Relaxed structures: Ca3GeO

Biaxial strain was applied to Ca3GeO in the (001) plane. Positive strain is tensile. The atoms and the rest of the lattice relaxed, so that the only stress is the imposed one.

Ca3GeO (Imma), relaxed in r2SCAN+D3(BJ) (our DFT code):
{"group": "Imma", "cell": {"a": 6.607, "b": 9.346, "c": 6.632}, "sites": [["Ca", "4e", 0, 0.25, 0.0379], ["Ca", "8g", 0.25, 0.0193, 0.75], ["Ge", "4e", 0, 0.25, 0.5009], ["O", "4a", 0, 0, 0]]}

Ca3GeO (Imma), relaxed in vdW-DF-cx (SIESTA):
{"group": "Imma", "cell": {"a": 6.639, "b": 9.384, "c": 6.656}, "sites": [["Ca", "4e", 0, 0.25, 0.0305], ["Ca", "8g", 0.25, 0.0154, 0.75], ["Ge", "4e", 0, 0.25, 0.5005], ["O", "4a", 0, 0, 0]]}

Ca3GeO (Imma), +0.75% biaxial strain in the (001) plane, relaxed in HSE06 (our DFT code):
{"group": "Imma", "cell": {"a": 6.716, "b": 9.5, "c": 6.665}, "sites": [["Ca", "4e", 0, 0.25, 0.0342], ["Ca", "8g", 0.25, 0.0176, 0.75], ["Ge", "4e", 0, 0.25, 0.5019], ["O", "4a", 0, 0, 0]]}

Ca3GeO (Imma), +0.75% biaxial strain in the (001) plane, relaxed in PBEsol (our DFT code):
{"group": "Imma", "cell": {"a": 6.649, "b": 9.404, "c": 6.6}, "sites": [["Ca", "4e", 0, 0.25, 0.0371], ["Ca", "8g", 0.25, 0.0191, 0.75], ["Ge", "4e", 0, 0.25, 0.5023], ["O", "4a", 0, 0, 0]]}

Ca3GeO (Imma), +0.75% biaxial strain in the (001) plane, relaxed in r2SCAN (our DFT code):
{"group": "Imma", "cell": {"a": 6.697, "b": 9.475, "c": 6.65}, "sites": [["Ca", "4e", 0, 0.25, 0.0388], ["Ca", "8g", 0.25, 0.0201, 0.75], ["Ge", "4e", 0, 0.25, 0.5024], ["O", "4a", 0, 0, 0]]}

Ca3GeO (Imma), +0.75% biaxial strain in the (001) plane, relaxed in r2SCAN+D3(BJ) (our DFT code):
{"group": "Imma", "cell": {"a": 6.656, "b": 9.417, "c": 6.609}, "sites": [["Ca", "4e", 0, 0.25, 0.0371], ["Ca", "8g", 0.25, 0.0191, 0.75], ["Ge", "4e", 0, 0.25, 0.5022], ["O", "4a", 0, 0, 0]]}

Ca3GeO (Imma), +1.5% biaxial strain in the (001) plane, relaxed in HSE06 (our DFT code):
{"group": "Imma", "cell": {"a": 6.766, "b": 9.571, "c": 6.645}, "sites": [["Ca", "4e", 0, 0.25, 0.034], ["Ca", "8g", 0.25, 0.0178, 0.75], ["Ge", "4e", 0, 0.25, 0.5032], ["O", "4a", 0, 0, 0]]}

Ca3GeO (Imma), +1.5% biaxial strain in the (001) plane, relaxed in PBEsol (our DFT code):
{"group": "Imma", "cell": {"a": 6.699, "b": 9.474, "c": 6.578}, "sites": [["Ca", "4e", 0, 0.25, 0.0367], ["Ca", "8g", 0.25, 0.0192, 0.75], ["Ge", "4e", 0, 0.25, 0.5038], ["O", "4a", 0, 0, 0]]}

Ca3GeO (Imma), +1.5% biaxial strain in the (001) plane, relaxed in r2SCAN (our DFT code):
{"group": "Imma", "cell": {"a": 6.746, "b": 9.546, "c": 6.628}, "sites": [["Ca", "4e", 0, 0.25, 0.0388], ["Ca", "8g", 0.25, 0.0204, 0.75], ["Ge", "4e", 0, 0.25, 0.5039], ["O", "4a", 0, 0, 0]]}

Ca3GeO (Imma), +1.5% biaxial strain in the (001) plane, relaxed in r2SCAN+D3(BJ) (our DFT code):
{"group": "Imma", "cell": {"a": 6.706, "b": 9.487, "c": 6.588}, "sites": [["Ca", "4e", 0, 0.25, 0.0368], ["Ca", "8g", 0.25, 0.0193, 0.75], ["Ge", "4e", 0, 0.25, 0.5036], ["O", "4a", 0, 0, 0]]}

Ca3GeO (Imma), +2.25% biaxial strain in the (001) plane, relaxed in HSE06 (our DFT code):
{"group": "Imma", "cell": {"a": 6.816, "b": 9.641, "c": 6.626}, "sites": [["Ca", "4e", 0, 0.25, 0.0345], ["Ca", "8g", 0.25, 0.0183, 0.75], ["Ge", "4e", 0, 0.25, 0.5046], ["O", "4a", 0, 0, 0]]}

Ca3GeO (Imma), +2.25% biaxial strain in the (001) plane, relaxed in PBEsol (our DFT code):
{"group": "Imma", "cell": {"a": 6.748, "b": 9.544, "c": 6.557}, "sites": [["Ca", "4e", 0, 0.25, 0.037], ["Ca", "8g", 0.25, 0.0197, 0.75], ["Ge", "4e", 0, 0.25, 0.5053], ["O", "4a", 0, 0, 0]]}

Ca3GeO (Imma), +2.25% biaxial strain in the (001) plane, relaxed in r2SCAN (our DFT code):
{"group": "Imma", "cell": {"a": 6.796, "b": 9.616, "c": 6.608}, "sites": [["Ca", "4e", 0, 0.25, 0.0393], ["Ca", "8g", 0.25, 0.021, 0.75], ["Ge", "4e", 0, 0.25, 0.5055], ["O", "4a", 0, 0, 0]]}

Ca3GeO (Imma), +2.25% biaxial strain in the (001) plane, relaxed in r2SCAN+D3(BJ) (our DFT code):
{"group": "Imma", "cell": {"a": 6.755, "b": 9.557, "c": 6.568}, "sites": [["Ca", "4e", 0, 0.25, 0.0372], ["Ca", "8g", 0.25, 0.0199, 0.75], ["Ge", "4e", 0, 0.25, 0.5051], ["O", "4a", 0, 0, 0]]}

Ca3GeO (Imma), +2.25% biaxial strain in the (001) plane, relaxed in vdW-DF-cx (SIESTA):
{"group": "Imma", "cell": {"a": 6.788, "b": 9.595, "c": 6.594}, "sites": [["Ca", "4e", 0, 0.25, 0.0269], ["Ca", "8g", 0.25, 0.0142, 0.75], ["Ge", "4e", 0, 0.25, 0.5032], ["O", "4a", 0, 0, 0]]}

Ca3GeO (Imma), +2.25% biaxial strain in the (001) plane, other dimensions held, relaxed in HSE06 (our DFT code):
{"group": "Imma", "cell": {"a": 6.816, "b": 9.641, "c": 6.687}, "sites": [["Ca", "4e", 0, 0.25, 0.0362], ["Ca", "8g", 0.25, 0.019, 0.75], ["Ge", "4e", 0, 0.25, 0.5037], ["O", "4a", 0, 0, 0]]}

Ca3GeO (Imma), +2.25% biaxial strain in the (001) plane, other dimensions held, relaxed in PBEsol (our DFT code):
{"group": "Imma", "cell": {"a": 6.748, "b": 9.544, "c": 6.623}, "sites": [["Ca", "4e", 0, 0.25, 0.039], ["Ca", "8g", 0.25, 0.0205, 0.75], ["Ge", "4e", 0, 0.25, 0.5043], ["O", "4a", 0, 0, 0]]}

Ca3GeO (Imma), +2.25% biaxial strain in the (001) plane, other dimensions held, relaxed in r2SCAN (our DFT code):
{"group": "Imma", "cell": {"a": 6.796, "b": 9.616, "c": 6.673}, "sites": [["Ca", "4e", 0, 0.25, 0.0412], ["Ca", "8g", 0.25, 0.0218, 0.75], ["Ge", "4e", 0, 0.25, 0.5045], ["O", "4a", 0, 0, 0]]}

Ca3GeO (Imma), +2.25% biaxial strain in the (001) plane, other dimensions held, relaxed in r2SCAN+D3(BJ) (our DFT code):
{"group": "Imma", "cell": {"a": 6.755, "b": 9.557, "c": 6.632}, "sites": [["Ca", "4e", 0, 0.25, 0.039], ["Ca", "8g", 0.25, 0.0205, 0.75], ["Ge", "4e", 0, 0.25, 0.5041], ["O", "4a", 0, 0, 0]]}
